Relaxed structures: Rh3Pt

Superlattices of Rh3Pt and Rh3Ir were built with (001) interfaces. Each has n planes of Pt and then n of Ir, and n was varied. Each stands free: its atoms and lattice relaxed, so the two kinds of layer share one in-plane lattice. The two pure crystals are given unstrained, in the same structure.

Rh3Pt (I4/mmm), relaxed in PBEsol (VASP):
{"group": "I4/mmm", "cell": {"a": 3.812, "c": 7.632}, "sites": [["Pt", "2b", 0, 0, 0.5], ["Rh", "2a", 0, 0, 0], ["Rh", "4d", 0, 0.5, 0.25]]}

Rh6IrPt (P4/mmm), 1 + 1 superlattice, relaxed in PBEsol (VASP):
{"group": "P4/mmm", "cell": {"a": 3.802, "c": 7.606}, "sites": [["Ir", "1c", 0.5, 0.5, 0], ["Pt", "1b", 0, 0, 0.5], ["Rh", "1a", 0, 0, 0], ["Rh", "1d", 0.5, 0.5, 0.5], ["Rh", "4i", 0, 0.5, 0.2459]]}

Rh6IrPt (P4/nmm), 2 + 2 superlattice, relaxed in PBEsol (VASP):
{"group": "P4/nmm", "origin": 2, "cell": {"a": 3.803, "c": 15.198}, "sites": [["Ir", "2c", 0.25, 0.25, 0.6241], ["Pt", "2c", 0.25, 0.25, 0.1262], ["Rh", "2a", 0.25, 0.75, 0], ["Rh", "2b", 0.25, 0.75, 0.5], ["Rh", "2c", 0.25, 0.25, 0.3747], ["Rh", "2c", 0.25, 0.25, 0.8753], ["Rh", "4f", 0.25, 0.75, 0.2526]]}

Rh3Ir (I4/mmm), relaxed in r2SCAN (VASP):
{"group": "I4/mmm", "cell": {"a": 3.814, "c": 7.634}, "sites": [["Ir", "2b", 0, 0, 0.5], ["Rh", "2a", 0, 0, 0], ["Rh", "4d", 0, 0.5, 0.25]]}

Rh3Ir (I4/mmm), relaxed in PBEsol (VASP):
{"group": "I4/mmm", "cell": {"a": 3.79, "c": 7.588}, "sites": [["Ir", "2b", 0, 0, 0.5], ["Rh", "2a", 0, 0, 0], ["Rh", "4d", 0, 0.5, 0.25]]}
